Ba3PbS4 (Pm-3m)

Ba3PbS4 was derived from Ba3SnS4 (Pm-3m) by replacing Sn by Pb.

Structure relaxed by PBEsol in the program GPAW. Also run on that structure: the hybrid B3LYP (PySCF). Relaxed separately: the machine-learned potential MACE-MPA-0 and r2SCAN (VASP).

Computing times, on virtual CPUs of a shared server
Method | k-points | One run
PBEsol (GPAW) | 4×4×4 | 74 s on 2 CPUs
r2SCAN (VASP) | 4×4×4 | not given
B3LYP (PySCF) | 2×2×2 | not given
MACE-MPA-0 | n/a | under 1 s on 1 CPU
One run is the wall time to compute the 8-atom cell from scratch, at fixed geometry with those k-points, plus any analysis of its bands, orbitals and charges, which differs between methods.

A machine-learned potential finds that this structure, once disturbed, distorts and gains at least 23 meV per atom. Spin-orbit coupling is left out of the properties listed below, though the crystal holds Pb. The formation energy's elemental references include the S8 molecule.

Band gap (eV): PBEsol gives 1.63, B3LYP gives 2.84, r2SCAN gives 2.07
Formation energy (eV/atom): PBEsol gives −1.716, MACE-MPA-0 gives −1.684
Volume per atom (Å³): PBEsol gives 30.53, MACE-MPA-0 gives 31.99, r2SCAN gives 31.92
Bulk modulus (GPa): PBEsol gives 49, MACE-MPA-0 gives 43
Harmonic-mean electron mass (m_e): PBEsol gives 0.210, r2SCAN gives 0.239
Harmonic-mean hole mass (m_e): PBEsol gives 0.22, r2SCAN gives 0.28
Shear modulus (GPa): PBEsol gives 26, MACE-MPA-0 gives 25
Debye temperature from elasticity (K): PBEsol gives 240, MACE-MPA-0 gives 236

In PBEsol the gap is direct; the valence edge is mainly S p and Pb s; the conduction edge is mainly Pb p.

At 0 K, PBEsol finds it unstable, with imaginary vibration at the zone centre (down to 111i cm⁻¹).

The crystal is cubic (Pm-3m). Its primitive cell in extended XYZ format, in Å:
8
Lattice="6.2505 0 0 0 6.2505 0 0 0 6.2505" pbc="T T T"
S 0 0 0
S 3.125 3.125 0
S 3.125 0 3.125
S 0 3.125 3.125
Pb 3.125 3.125 3.125
Ba 0 0 3.125
Ba 0 3.125 0
Ba 3.125 0 0

Ba has 6 S at 3.13 Å; Pb has 6 S at 3.13 Å.